Relaxed structures: Ta3CN2

Biaxial strain was applied to Ta3CN2 in the (001) plane. Positive strain is tensile. Indices refer to the conventional cell of the ordered crystal (Amm2). On the hexagonal axes of the simpler crystal in which C and N aren't told apart, (001) is of the type {11-20}. The atoms and the rest of the lattice relaxed, so that the only stress is the imposed one.

Ta3CN2 (Amm2), -0.5% biaxial strain in the (001) plane, relaxed in PBE (VASP):
{"group": "Amm2", "cell": {"a": 2.921, "b": 9.186, "c": 5.241}, "sites": [["C", "2a", 0, 0, 0.6082], ["N", "4d", 0, 0.1957, 0.1932], ["Ta", "2a", 0, 0, 0.0065], ["Ta", "4e", 0.5, 0.1657, 0.4994]]}

Ta3CN2 (Amm2), -1% biaxial strain in the (001) plane, relaxed in PBE (VASP):
{"group": "Amm2", "cell": {"a": 2.906, "b": 9.14, "c": 5.26}, "sites": [["C", "2a", 0, 0, 0.6085], ["N", "4d", 0, 0.1957, 0.1937], ["Ta", "2a", 0, 0, 0.0055], ["Ta", "4e", 0.5, 0.1659, 0.4993]]}

Ta3CN2 (Amm2), -1.5% biaxial strain in the (001) plane, relaxed in PBE (VASP):
{"group": "Amm2", "cell": {"a": 2.891, "b": 9.094, "c": 5.28}, "sites": [["C", "2a", 0, 0, 0.3913], ["N", "4d", 0, 0.1956, 0.8059], ["Ta", "2a", 0, 0, 0.9956], ["Ta", "4e", 0.5, 0.1662, 0.5007]]}

Ta3CN2 (Amm2), -1.5% biaxial strain in the (001) plane, other dimensions held, relaxed in PBE (VASP):
{"group": "Amm2", "cell": {"a": 2.891, "b": 9.094, "c": 5.222}, "sites": [["C", "2a", 0, 0, 0.6077], ["N", "4d", 0, 0.1961, 0.194], ["Ta", "2a", 0, 0, 0.0056], ["Ta", "4e", 0.5, 0.166, 0.4993]]}
